Zr2Nb2Cr5Mn3 (P63/mmc)

The starting structure is that of ZrCr2 (P63/mmc), with the Cr on one of its sites replaced by Mn, and the Zr on one of its sites replaced by Nb.

VASP relaxed the atoms and the lattice in PBE, with PBE PAW potentials (Cr_pv, Mn_pv, Zr_sv, Nb_pv), a 520 eV cutoff, Gaussian smearing of 0.1 eV and 6×6×2 k-points along the computed cell's own vectors. The spins are collinear and spin–orbit coupling is left out, so no moment has an orbital part. An atom's moment is the part within a sphere round it, so the atoms' moments needn't add up to the cell's. In a test, such moments on V to Ni lay typically 0.2 to 0.4 μB from measured ordered moments. In a test, a search of spin orders like the one below ended with antiparallel spins for three in four known antiferromagnets, and with parallel ones for seven in eight ferromagnets.

Computing times, on virtual CPUs of a shared server
Method | k-points | Work | Runs | Total CPU time
PBE (VASP) | 6×6×2 | 1 cell of 24 atoms, relaxed | 4 | 7 h
A total includes any relaxation, mostly from another method's geometry, and further runs for band edges, spin states, other properties or references, whose cells and meshes can differ.

The PBE formation energy is against the pure elements, each relaxed by the same method, and has no fitted corrections. In a test on known compounds, such values lay typically 0.05 eV per atom from measured enthalpies, and over 0.18 in one case of ten. It doesn't show whether the crystal is stable against other compounds.

The crystal is hexagonal, P63/mmc (No. 194), with a = 4.988 Å, c = 15.970 Å. These and the sites are of the conventional cell, and the computed one has 24 atoms.

Element | Site | Position | Spin moment in PBE (μB)
Cr | 6g | 0, 1/2, 0 | 0.09
Cr | 4f | 1/3, 2/3, 0.1279 | −0.35
Mn | 6h | 0.1643, 0.3286, 1/4 | 1.19
Zr | 4e | 0, 0, 0.0967 | −0.02
Nb | 4f | 2/3, 1/3, 0.1584 | −0.11

Net spin moment of the 24-atom cell: PBE gives 5.72 μB
Formation energy: PBE gives −0.071 eV/atom
Volume: PBE gives 14.34 Å³ per atom

In PBE the state given has antiparallel spins that don't cancel, and no gap or one of under 0.1 eV. Its spins started with sizes of 3 μB on Cr and 4 μB on Mn. The crystal was first relaxed from a start with parallel spins, and two other patterns of signs were then tried at that geometry. The first state is the one given. The nearest other had antiparallel spins that cancel, and lay within 1 meV per atom of Cr or Mn of it, above or below. So small a difference leaves the true order open. The relaxation kept the symmetry of the atoms and their starting spins. Any distortions of under 0.02 Å were then averaged out.